Tetragonal PdCdInZn from first principles

This crystal was derived from PtCd2Zn (P4/mmm; itself made from AgCd by substitution) by replacing 50% of the Cd by In in an ordered pattern, then replacing Pt by Pd.

How was it computed?
VASP relaxed the cell in PBEsol, with PBE PAW potentials (Zn, Pd, Cd, In_d), a 450 eV cutoff, Gaussian smearing of 0.1 eV. A copy was also relaxed with the machine-learned potential MACE-MPA-0.

Computing times, on virtual CPUs of a shared server
Method | k-points | One run
PBEsol (VASP) | 10×10×6 | 69 s on 1 CPU
MACE-MPA-0 | n/a | under 1 s on 1 CPU
One run is the wall time to compute the 4-atom cell from scratch, at fixed geometry with those k-points, plus any analysis of its bands, orbitals and charges, which differs between methods.

The density of states is a broadened average over interpolated bands, and can be 20% or more from the value at the Fermi level itself. The Fermi velocity is from interpolated bands, which at times puts it 10 to 20% too low.

What does the calculation predict?
Property | PBEsol | MACE-MPA-0
Formation energy (eV/atom) | −0.226 | −0.209
Volume per atom (Å³) | 17.52 | 18.64
Bulk modulus (GPa) | n/a | 71
Density of states at E_F (states/eV per atom) | 0.27 | n/a
Mean Fermi velocity (10⁵ m/s) | 9.9 | n/a

It has no band gap in PBEsol.

What is known of its stability?
At 0 K, MACE-MPA-0 finds a vibration that is very soft or unstable.

Where are the atoms?
data_PdCdInZn
_symmetry_space_group_name_H-M 'P4mm'
_symmetry_Int_Tables_number 99
_cell_length_a 3.492
_cell_length_b 3.492
_cell_length_c 5.745
_cell_angle_alpha 90
_cell_angle_beta 90
_cell_angle_gamma 90
loop_
_atom_site_label
_atom_site_fract_x
_atom_site_fract_y
_atom_site_fract_z
Zn1 0 0 0.9901
In1 0.5 0.5 0.2617
Cd1 0.5 0.5 0.7531
Pd1 0 0 0.495